Relaxed structures: CaAg2P2

One point defect at a time was put into CaAg2P2: P vacancy; Ag vacancy; Ca-on-Ag antisite. The perfect cell has 25 atoms. Its lattice was held, and the atoms relaxed.

A neutral P vacancy in CaAg2P2 (I4/mmm), 25-atom cell, relaxed in PBE (VASP):
{"group": "I4", "cell": {"a": 9.376, "c": 11.026}, "sites": [["Ag", "4b", 0, 0.5, 0.3514], ["Ag", "8c", 0.0943, 0.1979, 0.3468], ["Ag", "8c", 0.1007, 0.1869, 0.858], ["Ca", "2a", 0, 0, 0.6079], ["Ca", "8c", 0.0998, 0.7036, 0.1039], ["P", "2a", 0, 0, 0.188], ["P", "8c", 0.0929, 0.6993, 0.6981], ["P", "8c", 0.1116, 0.6949, 0.4944]]}

A neutral Ag vacancy in CaAg2P2 (I4/mmm), 25-atom cell, relaxed in PBE (VASP):
{"group": "I-4", "cell": {"a": 9.376, "c": 11.026}, "sites": [["Ag", "2c", 0, 0.5, 0.25], ["Ag", "8g", 0.0986, 0.2064, 0.751], ["Ag", "8g", 0.1024, 0.1952, 0.2388], ["Ca", "2a", 0, 0, 0], ["Ca", "8g", 0.0975, 0.7004, 0.503], ["P", "4e", 0, 0, 0.3957], ["P", "8g", 0.0941, 0.6862, 0.8983], ["P", "8g", 0.1035, 0.7012, 0.1029]]}

A neutral Ca-on-Ag antisite in CaAg2P2 (I4/mmm), 25-atom cell, relaxed in PBE (VASP):
{"group": "I-4", "cell": {"a": 9.376, "c": 11.026}, "sites": [["Ag", "2c", 0, 0.5, 0.25], ["Ag", "8g", 0.1006, 0.19, 0.7583], ["Ag", "8g", 0.1104, 0.1955, 0.2515], ["Ca", "2a", 0, 0, 0], ["Ca", "2d", 0, 0.5, 0.75], ["Ca", "8g", 0.0996, 0.7055, 0.4905], ["P", "4e", 0, 0, 0.396], ["P", "8g", 0.0953, 0.6964, 0.1106], ["P", "8g", 0.1022, 0.7016, 0.9066]]}
